Relaxed structures: Mn3GeC

In Mn3GeC, one Ge atom in 7 was replaced by Zn or Sn. All runs used one cell of 35 atoms, in which the atoms and the lattice relaxed.

Mn3GeC (Pm-3m), spin-polarized, relaxed in PBEsol:
{"group": "Pm-3m", "cell": {"a": 3.743}, "sites": [["C", "1b", 0.5, 0.5, 0.5], ["Ge", "1a", 0, 0, 0], ["Mn", "3c", 0, 0.5, 0.5]]}

Mn3GeC (started in Pm-3m), spin-polarized, relaxed in r2SCAN (doubtful):
{"group": "R-3m", "cell": {"a": 5.709, "c": 6.989}, "sites": [["C", "3b", 0, 0, 0.5], ["Ge", "3a", 0, 0, 0], ["Mn", "9e", 0, 0.5, 0]]}

Zn substituting for Ge in Mn3GeC (Pm-3m), 1 in 7, spin-polarized, relaxed in PBEsol:
{"group": "R-3", "cell": {"a": 14.016, "c": 6.492}, "sites": [["C", "3b", 0, 0, 0.5], ["C", "18f", 0.0474, 0.2373, 0.1664], ["Ge", "18f", 0.0472, 0.237, 0.6685], ["Mn", "9e", 0, 0.5, 0], ["Mn", "18f", 0.0243, 0.6202, 0.3307], ["Mn", "18f", 0.0243, 0.1204, 0.3371], ["Mn", "18f", 0.0733, 0.8552, 0.9985], ["Zn", "3a", 0, 0, 0]]}

Zn substituting for Ge in Mn3GeC (Pm-3m), 1 in 7, spin-polarized, relaxed in r2SCAN (doubtful):
{"group": "R-3", "cell": {"a": 15.065, "c": 6.971}, "sites": [["C", "3b", 0, 0, 0.5], ["C", "18f", 0.0475, 0.2377, 0.1664], ["Ge", "18f", 0.0475, 0.2376, 0.6671], ["Mn", "9e", 0, 0.5, 0], ["Mn", "18f", 0.0233, 0.1181, 0.331], ["Mn", "18f", 0.0235, 0.6188, 0.3342], ["Mn", "18f", 0.0705, 0.8583, 0.0007], ["Zn", "3a", 0, 0, 0]]}

Sn substituting for Ge in Mn3GeC (Pm-3m), 1 in 7, spin-polarized, relaxed in PBEsol:
{"group": "R-3", "cell": {"a": 14.058, "c": 6.508}, "sites": [["C", "3b", 0, 0, 0.5], ["C", "18f", 0.0476, 0.2382, 0.1667], ["Ge", "18f", 0.0473, 0.2381, 0.6671], ["Mn", "9e", 0, 0.5, 0], ["Mn", "18f", 0.0241, 0.6201, 0.3314], ["Mn", "18f", 0.0246, 0.1214, 0.3389], ["Mn", "18f", 0.0735, 0.8543, 0.9986], ["Sn", "3a", 0, 0, 0]]}

Sn substituting for Ge in Mn3GeC (Pm-3m), 1 in 7, spin-polarized, relaxed in r2SCAN (doubtful):
{"group": "R-3", "cell": {"a": 15.153, "c": 7.008}, "sites": [["C", "3b", 0, 0, 0.5], ["C", "18f", 0.0477, 0.2383, 0.1668], ["Ge", "18f", 0.0475, 0.2381, 0.6669], ["Mn", "9e", 0, 0.5, 0], ["Mn", "18f", 0.0242, 0.6204, 0.331], ["Mn", "18f", 0.025, 0.1213, 0.3385], ["Mn", "18f", 0.0733, 0.8544, 0.9989], ["Sn", "3a", 0, 0, 0]]}
